Relaxed structures: Mn2Fe3Co2

Shear strain was applied to Mn2Fe3Co2 between [010] and [001]. The strain is the decrease of the right angle between them, in hundredths of a radian. Indices refer to the conventional cell of the ordered crystal (Cm). Only the atoms relaxed in the strained cells.

Mn2Fe3Co2 (Cm), spin-polarized, relaxed in r2SCAN (doubtful):
{"group": "Cm", "cell": {"a": 16.609, "b": 4.083, "c": 2.535, "beta": 96.69}, "sites": [["Co", "2a", 0.2145, 0.5, 0.1362], ["Co", "2a", 0.2843, 0, 0.8706], ["Fe", "2a", 0.0009, 0, 0.0518], ["Fe", "2a", 0.1471, 0, 0.3937], ["Fe", "2a", 0.426, 0, 0.2397], ["Mn", "2a", 0.0719, 0.5, 0.7241], ["Mn", "2a", 0.3552, 0.5, 0.5839]]}

Mn2Fe3Co2 (Cm), +1.8% shear strain between [010] and [001], spin-polarized, relaxed in PBEsol:
7
Lattice="-0.0216 -2.3956 0 -3.9328 -0.0354 0 1.9738 0.8392 -7.9626" pbc="T T T"
Fe -1.98 -1.577 -7.96
Mn 0 0.027 -6.836
Fe -1.975 -0.788 -5.692
Co -0.014 -1.525 -4.557
Co -1.965 -0.053 -3.403
Mn -0.006 -0.815 -2.269
Fe -1.981 -1.636 -1.133

Mn2Fe3Co2 (Cm), +1.8% shear strain between [010] and [001], spin-polarized, relaxed in r2SCAN (doubtful):
7
Lattice="-0.0224 -2.5349 0.0152 -4.0816 -0.0375 0.0002 2.0485 0.9387 -8.2555" pbc="T T T"
Fe -2.057 -1.504 -8.227
Mn 0.001 0.088 -7.064
Fe -2.046 -0.906 -5.816
Co -0.015 -1.665 -4.7
Co -2.042 0.05 -3.559
Mn -0.007 -0.789 -2.384
Fe -2.056 -1.81 -1.21

Mn2Fe3Co2 (Cm), +3.6% shear strain between [010] and [001], spin-polarized, relaxed in PBEsol:
7
Lattice="-0.0431 -2.3956 0 -3.9328 -0.0708 0 1.9812 0.8569 -7.9626" pbc="T T T"
Fe -1.994 -1.595 -7.96
Mn -0.001 0.027 -6.836
Fe -1.984 -0.805 -5.692
Co -0.029 -1.525 -4.556
Co -1.964 -0.071 -3.403
Mn -0.012 -0.816 -2.269
Fe -1.995 -1.654 -1.133

Mn2Fe3Co2 (Cm), +3.6% shear strain between [010] and [001], spin-polarized, relaxed in r2SCAN (doubtful):
7
Lattice="-0.0448 -2.5349 0.0152 -4.0816 -0.0749 0.0004 2.0562 0.9574 -8.2556" pbc="T T T"
Fe 2.009 -1.449 -8.227
Mn 0.002 0.088 -7.063
Fe -2.051 -0.924 -5.816
Co -0.03 -1.665 -4.7
Co -2.043 0.031 -3.559
Mn -0.014 -0.789 -2.385
Fe -2.071 -1.828 -1.21

Mn2Fe3Co2 (Cm), +5.4% shear strain between [010] and [001], spin-polarized, relaxed in PBEsol:
7
Lattice="-0.0647 -2.3956 0 -3.9328 -0.1062 0 1.9886 0.8746 -7.9626" pbc="T T T"
Fe -2.007 -1.613 -7.96
Mn -0.002 0.027 -6.836
Fe -1.993 -0.822 -5.693
Co -0.044 -1.524 -4.555
Co -1.963 -0.089 -3.404
Mn -0.017 -0.817 -2.269
Fe -2.009 -1.672 -1.134

Mn2Fe3Co2 (Cm), +5.4% shear strain between [010] and [001], spin-polarized, relaxed in r2SCAN (doubtful):
7
Lattice="-0.0671 -2.5349 0.0152 -4.0816 -0.1124 0.0007 2.0638 0.9762 -8.2557" pbc="T T T"
Fe 1.992 -1.431 -8.227
Mn 0.003 0.087 -7.063
Fe -2.056 -0.94 -5.816
Co -0.045 -1.665 -4.699
Co -2.045 0.012 -3.559
Mn -0.022 -0.789 -2.387
Fe -2.086 -1.846 -1.209
